Crystal record: PbCaHf2O6 (P4/mmm)

PbCaHf2O6 was derived from SrCaTi2O6 (P4/mmm; itself made from SrTiO3 by substitution) by replacing Ti by Hf, then replacing Sr by Pb.

Method
PBE: plane-wave DFT (Quantum ESPRESSO), gave the structure
B3LYP: hybrid DFT (our DFT code), at the PBE geometry
MACE-MPA-0: machine-learned potential, relaxed for itself

Computing times, on virtual CPUs of a shared Intel Xeon (Granite Rapids) server
Method | k-points | One run
PBE (Quantum ESPRESSO) | 5×5×7 | not given
r2SCAN (our DFT code) | 5×5×7 | 28 s on 1 CPU
B3LYP (our DFT code) | 3×3×4 | 3 min on 1 CPU
MACE-MPA-0 | n/a | under 1 s on 1 CPU
One run is the wall time to compute the 10-atom cell from scratch, at fixed geometry with those k-points, plus any analysis of its bands, orbitals and charges, which differs between methods.

A machine-learned potential finds that this structure, once disturbed, distorts and gains at least 78 meV per atom. The B3LYP k-mesh misses a band edge, which was reached by a step of 0.41 eV along the PBE bands. Spin-orbit coupling is left out of the properties listed below, though the crystal holds Pb.

Properties
Band gap (eV): PBE gives 3.19, B3LYP gives 4.88
Formation energy (eV/atom): PBE gives −2.880, MACE-MPA-0 gives −3.051
Volume per atom (Å³): PBE gives 14.17, MACE-MPA-0 gives 14.09
Highest TO phonon at Γ (cm⁻¹): PBE gives 821, MACE-MPA-0 gives 812

In PBE the gap is indirect; the valence edge is mainly O p; the conduction edge is mainly Pb p.

Stability
At 0 K, PBE finds it unstable, with imaginary vibration at the zone centre (down to 190i cm⁻¹).

Structure
data_PbCaHf2O6
_symmetry_space_group_name_H-M 'P4/mmm'
_symmetry_Int_Tables_number 123
_cell_length_a 5.853
_cell_length_b 5.853
_cell_length_c 4.137
_cell_angle_alpha 90
_cell_angle_beta 90
_cell_angle_gamma 90
loop_
_atom_site_label
_atom_site_fract_x
_atom_site_fract_y
_atom_site_fract_z
O1 0.2447 0.2447 0.5
O2 0 0.5 0
Ca1 0 0 0
Hf1 0 0.5 0.5
Pb1 0.5 0.5 0

Hf has 6 O at 2.07 Å.